Crystal record: Hf3Zr2N5 (R-3m)

The starting structure is that of HfN (Fm-3m), with 2/5 of the Hf replaced by Zr in one ordered arrangement.

The geometry is from PBEsol (VASP, 520 eV cutoff) under symmetry constraints. Values from the machine-learned potential PET-OMat-S follow a separate relaxation.

Computing times, on virtual CPUs of a shared server
Method | k-points | One run
PBEsol (VASP) | 12×12×12 | 3 min on 6 CPUs
PET-OMat-S | n/a | under 1 s on 1 CPU
One run is the wall time to compute the 10-atom cell from scratch, at fixed geometry with those k-points, plus any analysis of its bands, orbitals and charges, which differs between methods.

The density of states is a broadened average over interpolated bands, and can be 20% or more from the value at the Fermi level itself.

The crystal is trigonal, R-3m (No. 166, hexagonal axes), with a = 3.192 Å, c = 39.182 Å. Its sites are N 6c (0, 0, 0.3013), 6c (0, 0, 0.1017), 3b (0, 0, 1/2); Zr 6c (0, 0, 0.4003); Hf 3a (0, 0, 0), 6c (0, 0, 0.2001).

Property | PBEsol | PET-OMat-S
Formation energy (eV/atom) | −1.985 | −1.821
Bulk modulus (GPa) | n/a | 243
Density of states within 0.4 eV of E_F (states/eV per atom) | 0.30 | n/a

At 0 K, PET-OMat-S finds no imaginary vibration in a supercell of 40 atoms.